Relaxed structures: LaIn2BiSe4

In LaIn2BiSe4, a fraction x of the In atoms was replaced by Tl. Every composition used one cell of 8 atoms with 2 of these sites, and the atoms and the lattice relaxed.

LaIn2BiSe4 (P2/m), relaxed in HSE06 (VASP):
{"group": "P2/m", "cell": {"a": 7.475, "b": 4.319, "c": 8.0, "beta": 108.3}, "sites": [["Bi", "1e", 0.5, 0.5, 0], ["In", "1f", 0, 0.5, 0.5], ["In", "1g", 0.5, 0, 0.5], ["La", "1a", 0, 0, 0], ["Se", "2m", 0.2637, 0, 0.782], ["Se", "2n", 0.2425, 0.5, 0.2174]]}

LaTlInBiSe4 (P2/m), relaxed in PBEsol (VASP):
{"group": "P2/m", "cell": {"a": 7.427, "b": 4.273, "c": 7.866, "beta": 108.26}, "sites": [["Bi", "1e", 0.5, 0.5, 0], ["In", "1g", 0.5, 0, 0.5], ["La", "1a", 0, 0, 0], ["Se", "2m", 0.2634, 0, 0.7796], ["Se", "2n", 0.2435, 0.5, 0.2207], ["Tl", "1f", 0, 0.5, 0.5]]}

LaTlInBiSe4 (P2/m), relaxed in SOGGA11 (VASP):
{"group": "P2/m", "cell": {"a": 7.416, "b": 4.233, "c": 7.946, "beta": 108.16}, "sites": [["Bi", "1e", 0.5, 0.5, 0], ["In", "1g", 0.5, 0, 0.5], ["La", "1a", 0, 0, 0], ["Se", "2m", 0.2664, 0, 0.7818], ["Se", "2n", 0.2477, 0.5, 0.2202], ["Tl", "1f", 0, 0.5, 0.5]]}

LaTlInBiSe4 (P2/m), relaxed in HSE06 (VASP):
{"group": "P2/m", "cell": {"a": 7.504, "b": 4.325, "c": 8.062, "beta": 108.07}, "sites": [["Bi", "1e", 0.5, 0.5, 0], ["In", "1g", 0.5, 0, 0.5], ["La", "1a", 0, 0, 0], ["Se", "2m", 0.2673, 0, 0.7872], ["Se", "2n", 0.2431, 0.5, 0.2142], ["Tl", "1f", 0, 0.5, 0.5]]}

LaTl2BiSe4 (P2/m), relaxed in SOGGA11 (VASP):
{"group": "P2/m", "cell": {"a": 7.436, "b": 4.288, "c": 8.118, "beta": 107.89}, "sites": [["Bi", "1e", 0.5, 0.5, 0], ["La", "1a", 0, 0, 0], ["Se", "2m", 0.2669, 0, 0.7892], ["Se", "2n", 0.2417, 0.5, 0.2105], ["Tl", "1f", 0, 0.5, 0.5], ["Tl", "1g", 0.5, 0, 0.5]]}

LaTl2BiSe4 (P2/m), relaxed in HSE06 (VASP):
{"group": "P2/m", "cell": {"a": 7.512, "b": 4.341, "c": 8.082, "beta": 108.15}, "sites": [["Bi", "1e", 0.5, 0.5, 0], ["La", "1a", 0, 0, 0], ["Se", "2m", 0.2669, 0, 0.7882], ["Se", "2n", 0.2419, 0.5, 0.2124], ["Tl", "1f", 0, 0.5, 0.5], ["Tl", "1g", 0.5, 0, 0.5]]}
